Relaxed structures: PtAu

Films of PtAu with (10-10) faces were cut to different thicknesses. Each has the bulk's composition, and bare surfaces. Indices refer to the conventional cell of the ordered crystal (R-3m). On the cubic axes of the simpler crystal in which Pt and Au aren't told apart, (10-10) is of the type {211}. The in-plane lattice was held at the bulk's, and all atoms relaxed.

PtAu (R-3m), relaxed in PBEsol (GPAW):
{"group": "R-3m", "cell": {"a": 2.82, "c": 14.017}, "sites": [["Au", "3a", 0, 0, 0], ["Pt", "3b", 0, 0, 0.5]]}

The (10-10) surface of PtAu (R-3m), 4.1 Å film, relaxed in PBEsol (GPAW):
10
Lattice="14.0171 0 0 0 2.8202 0 0 0 16.245" pbc="T T F"
Au 4.535 1.41 6.818
Pt 11.338 1.41 6.803
Au 8.992 0 6.908
Pt 2.203 0 7.279
Au 0 1.41 8.123
Pt 7.009 1.41 8.123
Pt 11.814 0 8.966
Au 5.025 0 9.337
Pt 2.679 1.41 9.442
Au 9.482 1.41 9.427

The (10-10) surface of PtAu (R-3m), 4.9 Å film, relaxed in PBEsol (GPAW):
12
Lattice="14.0171 0 0 0 2.8202 0 0 0 17.0563" pbc="T T F"
Au 8.711 0 6.914
Au 4.214 1.41 7.004
Pt 10.956 1.41 7.134
Au 13.65 1.41 7.253
Pt 1.932 0 7.442
Pt 6.657 1.41 7.961
Pt 12.032 0 9.096
Pt 2.741 1.41 9.614
Au 5.04 0 9.803
Pt 7.733 0 9.923
Au 0.458 0 10.053
Au 9.978 1.41 10.142

The (10-10) surface of PtAu (R-3m), 5.7 Å film, relaxed in PBEsol (GPAW):
14
Lattice="14.0171 0 0 0 2.8202 0 0 0 17.8675" pbc="T T F"
Au 3.78 1.41 6.623
Pt 11.081 1.41 6.805
Au 8.79 0 7.016
Pt 6.503 1.41 7.419
Au 13.726 1.41 7.651
Pt 1.946 0 8.269
Au 4.672 0 8.934
Pt 11.681 0 8.934
Pt 7.399 0 9.598
Au 9.635 1.41 10.217
Pt 2.842 1.41 10.449
Au 0.554 0 10.851
Pt 12.28 1.41 11.063
Au 5.565 1.41 11.244

The (10-10) surface of PtAu (R-3m), 6.5 Å film, relaxed in PBEsol (GPAW):
16
Lattice="14.0171 0 0 0 2.8202 0 0 0 18.6788" pbc="T T F"
Au 4.398 1.41 6.808
Au 8.756 0 6.861
Pt 11.117 1.41 7.112
Pt 2.072 0 7.159
Au 13.808 1.41 7.739
Pt 6.781 1.41 8.152
Pt 11.895 0 9.242
Au 4.629 0 9.302
Pt 2.122 1.41 9.436
Au 9.388 1.41 9.377
Pt 7.236 0 10.527
Au 0.209 0 10.94
Pt 11.946 1.41 11.519
Pt 2.9 0 11.566
Au 5.261 1.41 11.818
Au 9.62 0 11.871
